MgPbSn4Se3S3 (P2/m)

MgPbSn4Se3S3 was built from MgPbSn4Se6 (P2/m; itself made from PbSn2Se3 by substitution) by replacing 50% of the Se by S in an ordered pattern.

How was it computed?
The geometry is from PBEsol (our DFT code, 420 eV cutoff) under symmetry constraints. Values from the machine-learned potential MACE-MPA-0, r2SCAN (our DFT code) and vdW-DF2 (VASP) follow a separate relaxation.

Computing times, on virtual CPUs of a shared AMD EPYC server
Method | k-points | One run
PBEsol (our DFT code) | 4×6×3 | 52 s on 1 CPU
vdW-DF2 (VASP) | 4×6×3 | not given
r2SCAN (our DFT code) | 4×6×3 | 56 s on 1 CPU
ωB97X (VASP) | 2×3×2 | not given
HSE06 (VASP) | 2×3×2 | not given
MACE-MPA-0 | n/a | under 1 s on 1 CPU
One run is the wall time to compute the 12-atom cell from scratch, at fixed geometry with those k-points, plus any analysis of its bands, orbitals and charges, which differs between methods.

Spin-orbit coupling is left out of the properties listed below, though the crystal holds Pb. The formation energy's elemental references include the S8 molecule. vdW-DF2 is the second nonlocal van der Waals functional, made for molecules. vdW-DF2 typically makes a semiconductor's gap 1.0 eV too narrow.

Where are the atoms?
The crystal is monoclinic, P2/m (No. 10), with a = 7.205 Å, b = 4.100 Å, c = 9.985 Å, β = 90.0°. Its sites are Mg 1a (0, 0, 0); Se 2n (0.148, 1/2, 0.845), 1h (1/2, 1/2, 1/2); S 2m (0.306, 0, 0.159), 1c (0, 0, 1/2); Sn 2n (0.169, 1/2, 0.326), 2m (0.319, 0, 0.664); Pb 1e (1/2, 1/2, 0). Mg has 2 S at 2.72 and 4 Se at 2.78 Å; Pb has 4 S at 2.94 and 2 Se at 2.97 Å.

What does the calculation predict?
Property | PBEsol | MACE-MPA-0 | r2SCAN | vdW-DF2
Band gap (eV) | 0.00 | n/a | 0.00 | 0.36
Formation energy (eV/atom) | −0.582 | −0.558 | −0.607 | −0.683
Volume per atom (Å³) | 24.58 | 26.12 | 25.61 | 28.72
Bulk modulus (GPa) | 53 | 43 | 47 | n/a
Harmonic-mean electron mass (m_e) | n/a | n/a | n/a | 0.229
Harmonic-mean hole mass (m_e) | n/a | n/a | n/a | 0.18
Shear modulus (GPa) | 29 | 20 | 28 | n/a
Debye temperature from elasticity (K) | 252 | 214 | 252 | n/a

It has no band gap in PBEsol.

What is known of its stability?
At 0 K, PBEsol finds a vibration that is very soft or unstable.